Crystal record: K2NaNi2F7 (I4/mmm)

The starting structure is that of K3Mn2F7 (I4/mmm), with Mn replaced by Ni, and the K on one of its sites replaced by Na.

VASP relaxed the atoms and the lattice in PBE+U, with PBE PAW potentials (F, Na_pv, K_sv, Ni_pv), a 520 eV cutoff, Gaussian smearing of 0.05 eV, U = 6.2 eV on Ni d and 4×4×4 k-points along the computed cell's own vectors. r2SCAN was run once at that geometry, with no U, from the same starting spins. The spins are collinear and spin–orbit coupling is left out, so no moment has an orbital part. An atom's moment is the part within a sphere round it, so the atoms' moments needn't add up to the cell's. In a test, such moments on V to Ni lay typically 0.2 to 0.4 μB from measured ordered moments. In a test, a search of spin orders like the one below ended with antiparallel spins for three in four known antiferromagnets, and with parallel ones for seven in eight ferromagnets.

Computing times, on virtual CPUs of a shared server
Method | k-points | Work | Runs | Total CPU time
PBE+U (VASP) | 4×4×4 | 1 cell of 24 atoms, relaxed | 8 | 5.3 h
r2SCAN (VASP) | 4×4×4 | 1 cell of 24 atoms, fixed geometry | 1 | 96 min
A total includes any relaxation, mostly from another method's geometry, and further runs for band edges, spin states, other properties or references, whose cells and meshes can differ.

A machine-learned potential finds that the relaxed structure, once disturbed, distorts and gains about 8 meV per atom or more. The PBE+U formation energy is against the pure elements, each relaxed by the same method but with no U on Ni. It includes the fitted corrections of Wang et al. (2021) that the Materials Project uses: −0.462 eV for each F and −2.541 eV for each Ni. In a test on known compounds, such values lay typically 0.05 eV per atom from measured enthalpies, and over 0.18 in one case of ten. It doesn't show whether the crystal is stable against other compounds.

Net spin moment of the 24-atom cell: PBE+U gives 0.00 μB, r2SCAN gives 0.00 μB
Formation energy: PBE+U gives −2.688 eV/atom
Volume: PBE+U gives 14.26 Å³ per atom

In PBE+U the state given has antiparallel spins that cancel, and a gap at the computed k-points. Its spins started with sizes of 3 μB on Ni. The cell was doubled to hold this order. The crystal was first relaxed from a start with parallel spins, and two other patterns of signs were then tried at that geometry. The lower lay 42 meV per atom of Ni below the first state, so it was relaxed in its turn and is the one given. The first had parallel spins, with a net moment of 8.00 μB for this cell. An order that wasn't tried may lie lower. The relaxation kept the symmetry of the atoms and their starting spins. Any distortions of under 0.02 Å were then averaged out.

The crystal is tetragonal (I4/mmm). Its 24-atom cell in POSCAR format:
K2NaNi2F7
1.0
4.0259 4.0259 0
-4.0259 4.0259 0
-2.0129 2.0129 10.561
F Na K Ni
14 2 4 4
Direct
0 0 0
0.25 0.8413 0.8175
0.75 0.8413 0.8175
0.75 0.1587 0.1825
0.25 0.1587 0.1825
0.5 0.3097 0.3806
0.5 0.6903 0.6194
0.5 0.5 0
0.75 0.3413 0.8175
0.25 0.3413 0.8175
0.25 0.6587 0.1825
0.75 0.6587 0.1825
0 0.8097 0.3806
0 0.1903 0.6194
0.5 0 0
0 0.5 0
0.5 0.1841 0.6319
0.5 0.8159 0.3681
0 0.6841 0.6319
0 0.3159 0.3681
0.5 0.4056 0.1887
0.5 0.5944 0.8113
0 0.9056 0.1887
0 0.0944 0.8113

Spin moments in μB, in the same order of atoms:
PBE+U: 0.00 0.00 0.00 0.00 0.00 0.02 −0.02 0.00 0.00 0.00 0.00 0.00 −0.02 0.02 0.00 0.00 0.00 0.00 0.00 0.00 1.82 −1.82 −1.82 1.82
r2SCAN: 0.00 0.00 0.00 0.00 0.00 0.04 −0.04 0.00 0.00 0.00 0.00 0.00 −0.04 0.04 0.00 0.00 0.00 0.00 0.00 0.00 1.72 −1.72 −1.72 1.72